Computed properties of CsAuBr2 (P4/nmm)

This crystal was modelled from CsAgBr2 (P4/nmm) by replacing Ag by Au.

PBEsol: plane-wave DFT (GPAW), gave the structure
HSE06: hybrid DFT (VASP), relaxed for itself
PET-OMAD-S: machine-learned potential, relaxed for itself
r2SCAN: meta-GGA DFT (VASP), relaxed for itself

Computing times, on virtual CPUs of a shared Intel Xeon server
Method | k-points | One run
PBEsol (GPAW) | 5×5×3 | 1.9 min on 2 CPUs
r2SCAN (VASP) | 5×5×3 | not given
mTASK (VASP) | 5×5×3 | not given
HSE12s (VASP) | 3×3×2 | not given
HSE06 (VASP) | 3×3×2 | not given
PET-OMAD-S | n/a | under 1 s on 1 CPU
One run is the wall time to compute the 8-atom cell from scratch, at fixed geometry with those k-points, plus any analysis of its bands, orbitals and charges, which differs between methods. Semilocal runs correct the energies, forces and stresses of HSE12s (VASP) and HSE06 (VASP) for a coarse k-mesh, and a single run's time leaves them out.

A machine-learned potential finds that this structure, once disturbed, distorts and gains at least 128 meV per atom. The formation energy's elemental references include the Br2 molecule. The HSE06 k-mesh is coarse, which can put its gap about 0.05 eV off.

The crystal is tetragonal (P4/nmm). Its primitive cell in POSCAR format:
CsAuBr2
1.0
5.1415 0 0
0 5.1415 0
0 0 10.1922
Br Au Cs
4 2 2
Direct
0 0 0
0.5 0.5 0
0.5 0 0.6351
0 0.5 0.3649
0.5 0 0.8851
0 0.5 0.1149
0.5 0 0.2798
0 0.5 0.7202

Band gap (eV): PBEsol gives 0.55, HSE06 gives 1.76, r2SCAN gives 1.11
Formation energy (eV/atom): PBEsol gives −0.964, HSE06 gives −1.006, PET-OMAD-S gives −0.921, r2SCAN gives −1.084
Volume per atom (Å³): PBEsol gives 33.68, HSE06 gives 36.03, PET-OMAD-S gives 33.20, r2SCAN gives 35.19
Harmonic-mean electron mass (m_e): PBEsol gives 0.189, HSE06 gives 0.245, r2SCAN gives 0.239
Harmonic-mean hole mass (m_e): PBEsol gives 1.16, HSE06 gives 1.09, r2SCAN gives 1.32
Highest TO phonon at Γ (cm⁻¹): PBEsol gives 171, PET-OMAD-S gives 170, r2SCAN gives 167

In PBEsol the gap is indirect; the valence edge is mainly Br p and Au d; the conduction edge is mainly Au s and Br s.

At 0 K, PBEsol finds a vibration that is very soft or unstable.